Relaxed structures from a DFT study of Si on Se's site in As2Se3 (P21/c)

They can include metastable forms and reference structures, such as a clean host or a free molecule. Learned potentials proposed many of the starting structures, and made any amorphous part.

A periodic cell (As48Se71Si), relaxed in r2SCAN+rVV10:
120
Lattice="0.1042 9.9959 12.0943 -0.1042 9.9959 -12.0943 -12.9675 9.9959 -0.0064" pbc="T T T"
Se -2.614 11.936 -10.597
Se -6.458 15.877 -10.249
As -11.374 18.033 -9.248
As -4.117 12.863 -8.941
Si -0.863 11.592 -8.307
Se -4.684 10.783 -7.902
Se -12.776 17.034 -7.514
Se -8.447 16.994 -7.519
Se -2.204 13.394 -7.383
Se -6.694 13.771 -7.214
As -10.327 21.712 -6.201
As -6.099 11.711 -6.139
As -1.454 11.494 -5.979
As -2.735 8.216 -5.915
As -11.357 18.221 -5.91
As -7.034 18.22 -5.932
Se -2.083 6.167 -4.852
Se -2.081 16.124 -4.899
Se -10.716 16.171 -4.863
Se -6.407 16.167 -4.872
Se -4.639 12.941 -4.6
Se -8.931 12.969 -4.591
Se -8.957 22.899 -4.558
Se -0.222 12.958 -4.481
Se -4.241 9.069 -4.192
Se -4.217 19.047 -4.204
Se -12.863 19.071 -4.181
Se -8.542 19.075 -4.213
As -4.84 6.955 -3.198
As -0.516 6.953 -3.19
As -4.819 16.935 -3.21
As -0.523 16.927 -3.213
As -9.132 16.964 -3.207
As -10.327 11.959 -2.856
As -6.069 21.931 -2.862
As -6.012 11.969 -2.84
As -1.695 12.016 -2.787
As -10.384 21.915 -2.828
Se -10.905 14.091 -1.894
Se -6.599 14.085 -1.852
Se -2.303 4.07 -1.822
Se -2.289 14.129 -1.784
Se -10.938 24.053 -1.847
Se -6.238 7.969 -1.468
Se -1.915 7.96 -1.459
Se -10.535 17.983 -1.487
Se -6.21 17.96 -1.481
Se -1.92 17.965 -1.483
Se -8.743 11.187 -1.194
Se -4.423 11.197 -1.178
Se -8.785 21.159 -1.17
Se -4.494 21.177 -1.179
Se -0.089 1.194 -1.149
Se -0.146 11.188 -1.118
As -3.896 3.257 -0.167
As -12.371 13.244 -0.13
As -8.115 13.239 -0.129
As -3.812 13.245 -0.093
As -12.437 23.237 -0.098
As -8.166 23.231 -0.147
As -4.841 6.731 0.123
As -0.518 6.718 0.138
As -4.832 16.715 0.126
As -9.104 16.786 0.102
As -0.52 16.761 0.131
As -9.167 26.739 0.13
Se -8.503 8.793 1.182
Se -4.2 8.778 1.187
Se -12.853 18.768 1.185
Se -8.46 18.824 1.183
Se -4.194 18.772 1.177
Se -12.864 28.815 1.205
Se -10.945 12.033 1.441
Se -6.711 11.999 1.459
Se -2.406 11.999 1.487
Se -11.048 21.994 1.494
Se -6.745 22.015 1.461
Se -2.048 5.866 1.845
Se -10.615 15.915 1.794
Se -6.35 15.874 1.843
Se -2.017 15.892 1.853
Se -10.679 25.909 1.858
As -6.931 7.999 2.847
As -2.628 7.975 2.85
As -11.242 18.008 2.825
As -6.915 17.993 2.85
As -2.623 18.005 2.855
As -12.217 13.311 3.082
As -8.107 13.014 3.194
As -3.806 12.999 3.221
As -12.468 22.995 3.217
As -8.16 23.011 3.194
Se -8.702 10.885 4.178
Se -4.391 10.875 4.202
Se -0.08 10.879 4.219
Se -8.751 20.89 4.181
Se -4.024 6.943 4.576
Se -12.637 16.99 4.558
Se -8.345 16.994 4.572
Se -4.023 16.976 4.581
Se -10.753 13.817 4.886
Se -6.541 13.771 4.878
Se -2.228 13.774 4.89
Se -10.893 23.787 4.877
As -5.904 11.714 5.923
As -1.591 11.721 5.946
As -10.24 21.735 5.924
As -2.624 8.187 6.157
As -11.272 18.23 6.169
As -6.954 18.223 6.174
Se -10.627 16.186 7.241
Se -6.319 16.173 7.234
Se -4.52 12.938 7.531
Se -0.194 12.953 7.544
Se -12.807 19.05 7.885
Se -8.455 19.081 7.9
As -9.054 16.971 8.905
As -1.581 11.953 9.292
Se -6.556 14.064 10.214
Se -10.463 17.978 10.633

A periodic cell (As48Se71Si), relaxed in r2SCAN+rVV10:
120
Lattice="0.1042 9.9959 12.0943 -0.1042 9.9959 -12.0943 -12.9675 9.9959 -0.0064" pbc="T T T"
Se -2.478 11.965 -10.654
Se -6.421 15.884 -10.273
As -11.325 18.079 -9.278
As -3.877 12.989 -8.899
Se -4.495 10.867 -7.925
Se -12.752 17.088 -7.555
Se -8.423 17.014 -7.544
Si -12.556 21.251 -7.452
Se -6.608 13.775 -7.264
Se -2.307 13.76 -7.249
As -5.984 11.728 -6.187
As -1.597 11.725 -6.139
As -10.229 21.461 -6.12
As -7.003 18.236 -5.956
As -2.716 8.276 -5.94
As -11.344 18.274 -5.949
Se -2.059 6.22 -4.898
Se -10.714 16.216 -4.895
Se -6.374 16.183 -4.899
Se -2.079 16.165 -4.879
Se -8.889 12.945 -4.65
Se -4.623 12.983 -4.578
Se -8.932 23.025 -4.581
Se -0.343 12.943 -4.47
Se -4.232 9.111 -4.214
Se -12.858 19.116 -4.218
Se -8.482 19.104 -4.211
Se -4.204 19.083 -4.231
As -4.808 6.986 -3.231
As -0.481 6.997 -3.233
As -9.123 16.985 -3.238
As -4.804 16.972 -3.229
As -0.49 16.958 -3.224
As -10.318 11.948 -2.937
As -6.052 11.987 -2.861
As -10.315 22.007 -2.868
As -5.994 21.99 -2.871
As -1.773 11.985 -2.767
Se -10.9 14.086 -1.991
Se -2.259 4.096 -1.89
Se -6.659 14.107 -1.878
Se -10.942 24.103 -1.859
Se -2.351 14.115 -1.798
Se -6.226 7.97 -1.497
Se -1.891 7.996 -1.497
Se -10.529 17.982 -1.504
Se -6.213 17.985 -1.503
Se -1.883 17.991 -1.496
Se -0.093 1.205 -1.267
Se -8.772 11.183 -1.23
Se -8.727 21.219 -1.209
Se -4.399 21.19 -1.226
Se -4.519 11.219 -1.15
Se -0.145 11.211 -1.146
As -12.393 13.265 -0.255
As -3.754 3.241 -0.154
As -8.193 13.256 -0.177
As -3.86 13.269 -0.091
As -12.439 23.257 -0.126
As -8.067 23.255 -0.142
As -4.813 6.742 0.091
As -0.501 6.738 0.086
As -9.128 16.735 0.082
As -4.828 16.742 0.093
As -0.481 16.794 0.126
As -9.158 26.722 0.099
Se -8.478 8.786 1.129
Se -4.177 8.79 1.155
Se -12.797 18.765 1.153
Se -8.509 18.783 1.156
Se -4.215 18.797 1.157
Se -12.803 28.856 1.156
Se -11.014 11.995 1.321
Se -11.015 22.019 1.436
Se -6.674 22 1.434
Se -6.805 12.046 1.459
Se -2.437 12.028 1.468
Se -2.004 5.89 1.813
Se -10.637 15.85 1.787
Se -6.335 15.881 1.815
Se -1.993 15.942 1.846
Se -10.66 25.925 1.85
As -6.91 8.005 2.808
As -2.593 8.003 2.815
As -11.231 17.949 2.81
As -6.926 17.995 2.814
As -2.636 18.045 2.829
As -12.571 12.913 2.938
As -8.175 13.015 3.219
As -3.833 13.016 3.203
As -12.42 23.007 3.17
As -8.081 22.998 3.164
Se -8.674 10.844 4.144
Se -8.685 20.871 4.132
Se -4.429 10.894 4.181
Se -0.06 10.889 4.15
Se -3.994 6.995 4.546
Se -12.648 16.942 4.533
Se -8.33 16.977 4.542
Se -4.008 17.018 4.565
Se -2.225 13.784 4.841
Se -10.834 23.78 4.828
Se -11.223 13.492 4.916
Se -6.573 13.794 4.857
As -5.916 11.746 5.918
As -1.566 11.729 5.877
As -10.191 21.716 5.856
As -2.591 8.22 6.141
As -11.262 18.199 6.116
As -6.944 18.221 6.139
Se -10.617 16.142 7.16
Se -6.28 16.182 7.204
Se -4.498 12.994 7.479
Se -0.166 12.97 7.457
Se -12.749 19.062 7.85
Se -8.464 19.042 7.865
As -9.04 16.912 8.842
As -1.585 11.977 9.183
Se -6.443 14.11 10.237
Se -10.435 17.946 10.571

A periodic cell (As24Se35Si), relaxed in r2SCAN+rVV10:
60
Lattice="0 9.9959 0 0.1042 0 12.0943 12.9675 0 0.0064" pbc="T T T"
As 12.471 6.654 0.149
As 3.8 6.649 0.205
As 8.115 6.634 0.154
Se 0.109 8.836 1.007
Se 8.777 8.723 1.121
Se 4.584 8.761 1.073
Se 2.019 1.896 1.416
Se 10.574 1.879 1.481
Se 6.267 1.976 1.451
Se 6.61 5.863 1.918
Se 10.991 5.852 1.891
Se 2.236 6.075 2.018
As 1.899 8.423 2.565
As 10.318 7.974 2.829
As 6.069 8.027 2.852
As 0.553 2.741 3.166
As 9.189 2.919 3.203
As 4.849 2.997 3.154
Si 12.39 0.696 3.912
Se 8.48 0.836 4.205
Se 4.272 0.897 4.199
Se 8.916 6.955 4.564
Se 4.573 7.127 4.574
Se 0.339 8.432 4.556
Se 2.012 3.759 4.768
Se 6.396 3.805 4.823
Se 10.779 3.576 4.879
As 2.749 1.792 5.891
As 7.022 1.769 5.919
As 11.417 1.501 5.98
As 6.061 8.224 6.215
As 10.294 8.209 6.171
As 1.919 8.642 6.478
Se 11.081 6.166 7.137
Se 2.285 6.324 7.072
Se 6.713 6.122 7.165
Se 12.837 2.888 7.474
Se 4.142 2.999 7.489
Se 8.458 2.97 7.505
Se 8.833 8.99 7.944
Se 4.638 8.972 8.054
Se 0.169 9.131 8.088
As 3.898 6.801 8.848
As 8.264 6.837 8.884
As 12.589 6.9 8.884
As 2.738 1.962 9.211
As 7.075 1.951 9.223
As 11.434 1.982 9.225
Se 2.189 4.079 10.217
Se 6.474 4.054 10.233
Se 10.858 4.079 10.275
Se 2.554 7.846 10.616
Se 6.823 7.816 10.604
Se 11.139 7.844 10.619
Se 4.316 1.157 10.865
Se 8.65 1.165 10.883
Se 13.004 1.2 10.893
As 4.965 3.192 11.939
As 9.319 3.196 11.949
As 0.715 3.203 11.981

A periodic cell (As24Se35Si, charge -1, atomic moments summing to 0.5 μB), relaxed in r2SCAN+rVV10:
60
Lattice="0 9.9959 0 0.1042 0 12.0943 12.9675 0 0.0064" pbc="T T T"
As 3.613 6.729 0.213
As 8.076 6.697 0.169
As 12.507 6.844 0.274
Se 8.724 8.749 1.215
Se 4.422 8.792 1.173
Se 2.107 2.053 1.335
Se 12.846 9 1.306
Se 10.572 1.964 1.433
Se 6.279 2.069 1.432
Se 6.54 5.882 1.877
Se 10.967 5.899 1.931
Se 2.044 6.089 1.876
As 5.944 8.011 2.86
As 10.262 7.981 2.926
As 0.607 2.879 3.076
As 4.851 3.067 3.143
As 1.442 8.473 3.051
As 9.253 2.963 3.225
Se 8.501 0.846 4.133
Se 4.268 0.905 4.062
Si 0.575 0.812 4.309
Se 8.887 6.895 4.63
Se 4.503 7.025 4.576
Se 0.203 7.101 4.651
Se 2.058 3.797 4.791
Se 6.405 3.791 4.847
Se 10.901 3.517 4.867
As 2.676 1.672 5.735
As 11.676 1.416 5.837
As 7.029 1.714 5.866
As 10.282 8.135 6.222
As 5.96 8.185 6.186
As 1.615 8.25 6.272
Se 2.317 6.165 7.228
Se 6.574 6.136 7.263
Se 10.947 6.093 7.295
Se 8.507 2.865 7.449
Se 12.873 2.777 7.479
Se 4.196 3.011 7.476
Se 8.758 9.023 7.915
Se 4.479 9.063 7.921
Se 0.1 9.03 8.001
As 8.18 6.908 8.917
As 3.843 6.959 8.94
As 12.479 6.899 8.994
As 7.058 1.946 9.18
As 11.441 1.888 9.243
As 2.82 1.983 9.152
Se 2.218 4.099 10.148
Se 10.816 4.026 10.2
Se 6.559 4.078 10.196
Se 2.426 8.009 10.632
Se 6.781 7.908 10.655
Se 11.086 7.942 10.685
Se 4.373 1.21 10.863
Se 8.609 1.155 10.885
Se 13.032 1.225 10.928
As 9.286 3.201 11.918
As 0.761 3.301 11.924
As 4.988 3.273 11.9

A periodic cell (As24Se35Si, charge -1, atomic moments summing to 0.5 μB), relaxed in r2SCAN+rVV10:
60
Lattice="0 9.9959 0 0.1042 0 12.0943 12.9675 0 0.0064" pbc="T T T"
As 3.555 6.671 0.221
As 8.068 6.691 0.176
As 12.587 6.84 0.371
Se 4.358 8.743 1.188
Se 8.691 8.749 1.22
Se 2.157 2.056 1.325
Se 12.75 9.059 1.303
Se 10.626 2.008 1.431
Se 6.339 2.057 1.409
Se 1.898 6.035 1.786
Se 6.542 5.869 1.898
Se 10.98 5.91 1.988
As 5.903 7.997 2.858
As 10.237 8.002 2.931
As 0.689 2.983 3.029
As 4.908 3.076 3.104
As 9.307 2.998 3.225
As 1.291 8.79 3.162
Se 4.274 0.922 4.023
Se 8.569 0.872 4.12
Si 0.594 0.95 4.303
Se 8.862 6.929 4.648
Se 4.466 7.029 4.585
Se 2.163 3.89 4.735
Se 0.119 7.272 4.687
Se 6.434 3.792 4.835
Se 10.966 3.556 4.869
As 2.703 1.753 5.684
As 7.072 1.713 5.848
As 11.706 1.454 5.851
As 5.936 8.175 6.189
As 10.239 8.188 6.236
As 1.592 8.3 6.331
Se 2.262 6.194 7.236
Se 6.555 6.138 7.278
Se 10.916 6.158 7.31
Se 8.544 2.862 7.432
Se 12.932 2.815 7.471
Se 4.244 2.993 7.471
Se 8.676 9.049 7.919
Se 4.453 9.069 7.925
Se 0.089 9.081 8.061
As 8.166 6.931 8.936
As 3.82 6.96 8.937
As 2.863 1.962 9.149
As 12.417 6.956 9.056
As 7.129 1.927 9.184
As 11.507 1.918 9.249
Se 2.285 4.098 10.12
Se 6.602 4.066 10.172
Se 10.888 4.061 10.203
Se 2.412 7.991 10.647
Se 6.745 7.893 10.683
Se 11.025 7.975 10.715
Se 0.124 1.247 10.92
Se 4.415 1.192 10.86
Se 8.707 1.173 10.876
As 9.342 3.237 11.906
As 0.829 3.337 11.909
As 5.043 3.262 11.881

A periodic cell (As24Se35Si, charge +1, atomic moments summing to 0.6 μB), relaxed in r2SCAN+rVV10:
60
Lattice="0 9.9959 0 0.1042 0 12.0943 12.9675 0 0.0064" pbc="T T T"
As 8.092 6.745 0.132
As 3.79 6.763 0.116
As 12.437 6.791 0.158
Se 0.132 8.829 1.215
Se 4.452 8.806 1.175
Se 8.733 8.787 1.2
Se 1.977 2.02 1.335
Se 10.564 2.032 1.502
Se 6.207 2.092 1.481
Se 2.288 5.9 1.833
Se 6.572 5.894 1.847
Se 10.899 5.916 1.849
As 0.413 3.037 2.84
As 1.697 7.999 2.862
As 6.006 8.007 2.855
As 10.287 8.005 2.878
As 9.171 3.032 3.24
As 4.823 3.075 3.218
Se 4.249 0.878 4.081
Se 8.596 0.899 4.201
Si 0.39 1.488 4.648
Se 0.274 6.974 4.562
Se 4.592 6.988 4.57
Se 8.905 6.96 4.594
Se 1.702 3.518 4.945
Se 6.393 3.777 4.904
Se 10.817 3.783 4.861
As 2.876 1.487 5.934
As 7.077 1.71 5.923
As 11.367 1.774 6.054
As 1.676 8.168 6.169
As 6.002 8.199 6.173
As 10.31 8.18 6.196
Se 2.342 6.121 7.208
Se 6.634 6.155 7.24
Se 10.982 6.139 7.252
Se 4.181 2.916 7.481
Se 8.451 2.932 7.544
Se 12.701 2.937 7.682
Se 0.178 9.046 7.884
Se 4.476 9.073 7.875
Se 8.803 9.053 7.906
As 8.205 6.937 8.908
As 12.55 6.943 8.918
As 3.887 6.953 8.887
As 2.757 1.933 9.206
As 7.031 1.947 9.27
As 11.269 1.928 9.375
Se 2.172 4.086 10.108
Se 6.461 4.088 10.227
Se 10.719 4.082 10.305
Se 2.482 7.976 10.606
Se 6.801 7.967 10.62
Se 11.145 7.984 10.626
Se 4.296 1.203 10.922
Se 8.564 1.187 10.994
Se 12.928 1.187 10.96
As 0.683 3.281 11.852
As 4.915 3.289 11.936
As 9.216 3.262 12.016

A periodic cell (As24Se35Si, charge +1, atomic moments summing to 0.5 μB), relaxed in r2SCAN+rVV10:
60
Lattice="0 9.9959 0 0.1042 0 12.0943 12.9675 0 0.0064" pbc="T T T"
As 12.39 6.735 0.14
As 3.776 6.848 0.133
As 8.091 6.795 0.164
Se 0.075 8.798 1.182
Se 8.81 8.803 1.236
Se 4.45 8.88 1.2
Se 1.953 2.171 1.443
Se 6.198 2.042 1.479
Se 10.898 5.82 1.831
Se 6.549 5.937 1.85
Se 2.28 6.004 1.851
Se 11.014 1.306 2.231
As 10.35 7.921 2.886
As 5.981 8.045 2.884
As 1.644 8.101 2.879
As 9.214 2.659 3.229
As 4.891 3.13 3.237
As 0.65 3.336 3.161
Si 12.618 1.308 3.923
Se 4.285 0.983 4.18
Se 8.428 0.682 4.378
Se 8.903 6.927 4.594
Se 4.556 7.04 4.588
Se 0.257 7.059 4.592
Se 6.585 3.793 4.827
Se 2.144 3.888 4.921
Se 10.497 3.71 4.957
As 2.787 1.787 5.9
As 6.919 1.703 5.958
As 11.315 1.667 5.961
As 5.983 8.211 6.205
As 10.284 8.199 6.174
As 1.627 8.292 6.205
Se 10.953 6.168 7.242
Se 6.612 6.163 7.269
Se 2.295 6.253 7.261
Se 12.758 2.897 7.493
Se 4.153 3.005 7.524
Se 8.404 2.866 7.562
Se 0.087 9.108 7.911
Se 4.482 9.114 7.903
Se 8.782 9.065 7.908
As 3.852 7.024 8.935
As 8.198 6.961 8.917
As 12.504 6.981 8.918
As 2.693 2.014 9.224
As 7.091 1.781 9.259
As 11.347 1.95 9.253
Se 10.641 4.126 10.133
Se 2.145 4.156 10.18
Se 6.722 4 10.361
Se 6.816 8.017 10.64
Se 11.088 7.978 10.643
Se 2.45 8.055 10.639
Se 4.28 1.235 10.905
Se 12.938 1.289 10.95
Se 8.662 1.165 11.015
As 8.901 3.479 11.654
As 0.644 3.354 11.944
As 4.909 3.239 12.009

A periodic cell (As24Se35Si, charge +2), relaxed in HSE06:
60
Lattice="0 9.9959 0 0.1042 0 12.0943 12.9675 0 0.0064" pbc="T T T"
As 8.155 6.768 0.142
As 12.479 6.801 0.137
As 3.893 6.877 0.084
Se 0.134 8.837 1.193
Se 8.825 8.768 1.229
Se 4.568 8.867 1.193
Se 6.224 1.976 1.519
Se 1.797 2.174 1.489
Se 6.611 5.903 1.802
Se 10.952 5.896 1.797
Se 2.378 6.02 1.754
Se 10.787 1.594 2.077
As 1.745 8.072 2.815
As 6.064 7.986 2.863
As 10.387 7.955 2.872
As 0.79 3.693 3.052
As 4.892 3.052 3.245
As 8.895 2.726 3.252
Si 11.992 2.325 3.843
Se 4.289 0.933 4.192
Se 8.389 0.69 4.36
Se 0.378 7.056 4.543
Se 8.984 6.939 4.576
Se 4.638 6.995 4.555
Se 6.548 3.714 4.885
Se 10.428 3.72 4.945
Se 2.19 3.85 4.952
As 2.759 1.714 5.882
As 6.879 1.626 6.002
As 11.27 1.589 5.979
As 1.724 8.23 6.191
As 6.055 8.15 6.166
As 10.361 8.17 6.165
Se 11.036 6.165 7.237
Se 6.684 6.134 7.258
Se 2.365 6.218 7.266
Se 12.734 2.801 7.459
Se 4.099 2.899 7.511
Se 8.382 2.77 7.562
Se 4.557 9.051 7.845
Se 8.845 9.007 7.871
Se 0.164 9.073 7.856
As 8.261 6.928 8.895
As 3.932 7.001 8.91
As 12.592 6.979 8.895
As 11.312 1.907 9.234
As 7.142 1.708 9.311
As 2.728 1.952 9.276
Se 10.631 4.082 10.05
Se 2.16 4.087 10.197
Se 6.842 3.912 10.396
Se 6.911 7.984 10.614
Se 11.18 7.96 10.609
Se 2.569 8.056 10.606
Se 4.354 1.233 10.926
Se 12.899 1.241 10.915
Se 8.747 1.114 11.006
As 8.996 3.41 11.655
As 0.594 3.314 11.871
As 5.022 3.222 12.014

A periodic cell (As24Se35Si, charge +1, net moment 1 μB), relaxed in HSE06:
60
Lattice="0 9.9959 0 0.1042 0 12.0943 12.9675 0 0.0064" pbc="T T T"
As 8.17 6.761 0.127
As 12.489 6.781 0.137
As 3.928 6.857 0.094
Se 0.174 8.814 1.19
Se 8.823 8.789 1.195
Se 4.585 8.864 1.187
Se 6.216 2.076 1.425
Se 1.805 2.135 1.51
Se 6.63 5.911 1.804
Se 10.952 5.899 1.794
Se 2.411 5.998 1.764
Se 10.883 1.53 2.122
As 10.373 7.972 2.846
As 1.781 8.056 2.817
As 6.098 8.001 2.852
As 0.792 3.655 3.069
As 8.964 2.664 3.226
As 4.906 3.071 3.185
Si 12.049 2.263 3.908
Se 4.294 0.966 4.16
Se 8.421 0.677 4.401
Se 4.669 7.01 4.546
Se 0.403 7.054 4.544
Se 8.988 6.941 4.558
Se 6.589 3.733 4.808
Se 10.463 3.679 4.949
Se 2.198 3.858 4.956
As 2.754 1.716 5.858
As 11.305 1.575 6.048
As 6.897 1.686 6.001
As 1.761 8.217 6.191
As 6.066 8.177 6.163
As 10.361 8.164 6.16
Se 6.699 6.146 7.228
Se 11.048 6.154 7.227
Se 2.384 6.198 7.267
Se 12.75 2.814 7.509
Se 4.077 2.863 7.529
Se 8.328 2.834 7.6
Se 0.19 9.053 7.847
Se 4.567 9.044 7.856
Se 8.861 8.996 7.868
As 8.267 6.912 8.887
As 3.968 6.975 8.9
As 12.599 6.962 8.888
As 2.66 1.896 9.261
As 6.973 1.865 9.34
As 11.326 1.925 9.288
Se 10.785 4.096 10.142
Se 2.095 4.037 10.18
Se 6.334 4.013 10.192
Se 2.592 8.008 10.602
Se 6.911 7.962 10.603
Se 11.202 7.952 10.609
Se 4.195 1.181 10.971
Se 12.902 1.19 10.95
Se 8.637 1.293 11.006
As 9.22 3.428 11.817
As 0.574 3.268 11.901
As 4.861 3.259 11.934

A periodic cell (As24Se35Si), relaxed in HSE06:
60
Lattice="0 9.9959 0 0.1042 0 12.0943 12.9675 0 0.0064" pbc="T T T"
As 3.774 6.762 0.147
As 8.113 6.768 0.15
As 12.448 6.845 0.176
Se 4.449 8.805 1.167
Se 8.723 8.816 1.194
Se 0.141 8.888 1.2
Se 1.914 2.077 1.334
Se 6.193 2.128 1.47
Se 10.57 2.067 1.488
Se 6.588 5.939 1.846
Se 2.245 5.978 1.85
Se 10.925 6.007 1.867
As 6.003 8.037 2.84
As 0.345 2.933 2.939
As 1.688 8.088 2.863
As 10.291 8.087 2.867
As 4.839 3.065 3.234
As 9.182 3.062 3.232
Se 4.324 0.896 4.119
Se 8.56 0.946 4.173
Si 0.464 1.228 4.597
Se 4.628 7.035 4.574
Se 0.289 7.074 4.562
Se 8.945 7.064 4.598
Se 6.421 3.793 4.886
Se 10.735 3.798 4.883
Se 1.687 3.402 4.968
As 7.081 1.744 5.911
As 11.433 1.737 5.907
As 2.901 1.469 5.957
As 1.689 8.222 6.177
As 6.025 8.207 6.192
As 10.343 8.239 6.215
Se 2.317 6.155 7.192
Se 6.689 6.173 7.233
Se 10.996 6.194 7.249
Se 4.204 2.939 7.484
Se 8.446 2.942 7.535
Se 12.709 2.869 7.596
Se 4.5 9.015 7.893
Se 0.191 9.06 7.891
Se 8.821 9.063 7.912
As 3.876 6.907 8.868
As 8.238 6.958 8.901
As 12.557 6.968 8.909
As 2.795 1.972 9.195
As 11.286 1.942 9.296
As 7.04 1.981 9.261
Se 2.199 4.092 10.127
Se 6.479 4.091 10.25
Se 10.729 4.066 10.262
Se 2.515 7.939 10.595
Se 6.834 7.942 10.617
Se 11.174 7.997 10.622
Se 4.311 1.229 10.913
Se 12.934 1.246 10.906
Se 8.568 1.223 10.972
As 0.67 3.311 11.834
As 4.918 3.295 11.926
As 9.251 3.268 11.988

A periodic cell (As24Se35Si, charge -1, net moment 1 μB), relaxed in HSE06:
60
Lattice="0 9.9959 0 0.1042 0 12.0943 12.9675 0 0.0064" pbc="T T T"
As 12.419 6.69 0.166
As 3.724 6.842 0.185
As 8.104 6.756 0.167
Se 8.816 8.79 1.195
Se 12.955 8.792 1.158
Se 4.445 8.885 1.185
Se 6.182 2.134 1.439
Se 1.868 2.141 1.456
Se 10.901 5.843 1.843
Se 6.54 5.978 1.848
Se 2.219 6.092 1.893
Se 11.111 1.223 2.364
As 5.99 8.089 2.847
As 10.347 7.959 2.86
As 1.54 8.228 2.888
As 4.843 3.11 3.197
As 0.523 3.16 3.214
As 9.36 2.623 3.27
Si 12.833 0.98 4.003
Se 4.261 1.007 4.186
Se 8.421 0.736 4.447
Se 8.924 6.994 4.583
Se 0.254 7.074 4.589
Se 4.58 7.123 4.571
Se 6.495 3.802 4.803
Se 2.113 3.874 4.854
Se 10.523 3.698 5.013
As 11.437 1.66 5.906
As 2.731 1.823 5.875
As 6.912 1.778 5.988
As 5.99 8.249 6.208
As 10.305 8.223 6.175
As 1.6 8.303 6.195
Se 6.614 6.197 7.24
Se 10.962 6.184 7.228
Se 2.311 6.264 7.218
Se 12.84 2.863 7.471
Se 4.085 2.975 7.531
Se 8.346 2.956 7.578
Se 8.803 9.03 7.9
Se 0.077 9.063 7.916
Se 4.478 9.092 7.905
As 8.201 6.937 8.897
As 12.518 6.934 8.901
As 3.848 7.006 8.912
As 2.668 1.99 9.239
As 11.408 1.973 9.199
As 7.02 1.967 9.324
Se 10.81 4.122 10.108
Se 2.097 4.111 10.192
Se 6.369 4.08 10.242
Se 11.125 7.887 10.639
Se 2.452 8.003 10.625
Se 6.849 7.957 10.637
Se 4.21 1.237 10.925
Se 12.935 1.244 10.916
Se 8.672 1.324 10.981
As 0.607 3.289 11.939
As 4.851 3.286 11.948
As 9.353 3.401 11.855

A periodic cell (As24Se35Si, charge -2), relaxed in HSE06:
60
Lattice="0 9.9959 0 0.1042 0 12.0943 12.9675 0 0.0064" pbc="T T T"
As 3.559 6.667 0.203
As 8.073 6.707 0.185
As 12.637 6.795 0.379
Se 4.326 8.74 1.158
Se 8.729 8.745 1.219
Se 12.717 9.024 1.241
Se 2.104 2.083 1.325
Se 10.589 1.948 1.444
Se 6.246 2.064 1.491
Se 1.903 6.016 1.754
Se 6.526 5.922 1.878
Se 11.014 5.926 1.992
As 5.881 8.041 2.82
As 10.27 8.007 2.917
As 0.635 3.027 3.005
As 1.214 8.883 3.129
As 9.263 2.937 3.21
As 4.818 3.027 3.2
Se 4.238 0.869 4.069
Se 8.519 0.88 4.197
Si 0.554 0.99 4.256
Se 8.893 6.961 4.627
Se 4.516 7.086 4.585
Se 0.153 7.318 4.662
Se 10.928 3.514 4.833
Se 2.084 3.722 4.829
Se 6.445 3.806 4.804
As 2.482 1.51 5.656
As 11.632 1.431 5.8
As 7.013 1.784 5.901
As 5.957 8.214 6.199
As 10.28 8.16 6.232
As 1.609 8.29 6.329
Se 2.332 6.193 7.198
Se 10.908 6.125 7.291
Se 6.581 6.18 7.269
Se 12.842 2.732 7.454
Se 8.482 2.912 7.48
Se 4.46 3.215 7.58
Se 4.465 9.047 7.917
Se 8.739 9.032 7.899
Se 0.082 9.009 8.042
As 3.859 6.935 8.913
As 8.19 6.939 8.913
As 12.421 6.897 9.021
As 3.033 2.116 9.052
As 7.003 2.066 9.212
As 11.477 1.86 9.261
Se 10.851 3.981 10.214
Se 2.323 4.141 10.167
Se 6.657 4.138 10.353
Se 2.45 7.949 10.608
Se 6.799 7.898 10.661
Se 11.06 7.888 10.695
Se 8.596 1.172 10.861
Se 0.161 1.266 10.878
Se 4.434 1.262 10.867
As 9.312 3.168 11.912
As 0.828 3.344 11.87
As 5.013 3.283 11.952

A periodic cell (As24Se35Si, charge -1, net moment 1 μB), relaxed in HSE06:
60
Lattice="0 9.9959 0 0.1042 0 12.0943 12.9675 0 0.0064" pbc="T T T"
As 3.551 6.688 0.23
As 8.058 6.703 0.192
As 12.61 6.867 0.393
Se 8.7 8.737 1.236
Se 4.353 8.752 1.177
Se 2.106 2.067 1.313
Se 12.751 9.077 1.307
Se 10.584 2.01 1.43
Se 6.291 2.086 1.423
Se 1.903 6.054 1.789
Se 6.514 5.895 1.881
Se 10.998 5.926 1.977
As 5.889 8.011 2.84
As 10.252 7.996 2.924
As 0.655 2.996 3.005
As 4.886 3.082 3.128
As 9.286 2.997 3.219
As 1.28 8.823 3.165
Se 4.249 0.942 4.021
Se 8.561 0.901 4.14
Si 0.602 0.977 4.298
Se 8.894 6.938 4.636
Se 4.493 7.05 4.582
Se 2.109 3.873 4.725
Se 0.15 7.296 4.676
Se 10.959 3.523 4.85
Se 6.435 3.784 4.831
As 2.646 1.744 5.643
As 11.691 1.45 5.836
As 7.06 1.725 5.854
As 5.94 8.164 6.196
As 10.265 8.163 6.234
As 1.6 8.289 6.333
Se 2.276 6.205 7.241
Se 6.567 6.14 7.274
Se 10.923 6.149 7.314
Se 8.509 2.849 7.455
Se 12.889 2.761 7.482
Se 4.195 2.969 7.494
Se 4.447 9.024 7.913
Se 8.704 9.008 7.898
Se 0.087 9.04 8.047
As 3.833 6.94 8.941
As 8.165 6.919 8.923
As 12.424 6.94 9.047
As 7.112 1.92 9.204
As 2.844 1.96 9.17
As 11.476 1.885 9.257
Se 2.258 4.082 10.129
Se 6.593 4.042 10.194
Se 10.862 4.014 10.202
Se 2.435 7.967 10.628
Se 6.779 7.88 10.669
Se 11.059 7.939 10.72
Se 0.098 1.231 10.914
Se 4.397 1.206 10.864
Se 8.681 1.159 10.878
As 9.324 3.211 11.896
As 0.793 3.312 11.881
As 5.021 3.261 11.878
